Relaxed structures: GeSb2SeTe3

A uniaxial stress strained a sheet of GeSb2SeTe3 along a shortest lattice vector. Positive strain is tensile. The atoms and the rest of the lattice relaxed, so that the only stress is the imposed one.

A sheet of GeSb2SeTe3, relaxed in PBE (VASP):
7
Lattice="4.2035 0 0 -2.1017 3.6403 0 0 0 23.9635" pbc="T T F"
Te 0 0 6.466
Sb 2.102 1.213 8.224
Te 0 2.427 10.269
Sb 0 0 12.331
Te 2.102 1.213 14.107
Ge 0 2.427 16.37
Se 0 0 17.523

A sheet of GeSb2SeTe3, -1% uniaxial strain along a shortest lattice vector, relaxed in PBE (VASP):
7
Lattice="4.1607 0 0 -2.0803 3.6508 0 0 0 23.9635" pbc="T T F"
Te 2.08 3.615 6.447
Sb 2.08 1.19 8.212
Te 0 2.422 10.263
Sb 0 0.006 12.331
Te 2.08 1.23 14.115
Ge 0 2.464 16.381
Se 0 0.026 17.542

A sheet of GeSb2SeTe3, +1% uniaxial strain along a shortest lattice vector, relaxed in PBE (VASP):
7
Lattice="4.2447 0 0 -2.1224 3.6317 0 0 0 23.9635" pbc="T T F"
Te 0 0.034 6.485
Sb 2.122 1.236 8.236
Te 0 2.432 10.274
Sb 2.122 3.626 12.33
Te 2.122 1.198 14.099
Ge 0 2.393 16.361
Se 2.122 3.607 17.506

A sheet of GeSb2SeTe3, +2% uniaxial strain along a shortest lattice vector, relaxed in PBE (VASP):
7
Lattice="4.2867 0 0 -2.1434 3.6195 0 0 0 23.9635" pbc="T T F"
Te 0 0.071 6.5
Sb 2.143 1.259 8.247
Te 0 2.437 10.279
Sb 2.143 3.608 12.329
Te 2.143 1.181 14.092
Ge 0 2.354 16.353
Se 2.143 3.569 17.491

A sheet of GeSb2SeTe3, +2% uniaxial strain along a shortest lattice vector, other dimensions held, relaxed in PBE (VASP):
7
Lattice="4.2867 0 0 -2.1434 3.6396 0 0 0 23.9635" pbc="T T F"
Te 0 0.057 6.514
Sb 2.143 1.255 8.256
Te 0 2.446 10.283
Sb 2.143 3.63 12.329
Te 2.143 1.193 14.087
Ge 0 2.378 16.345
Se 2.143 3.599 17.477
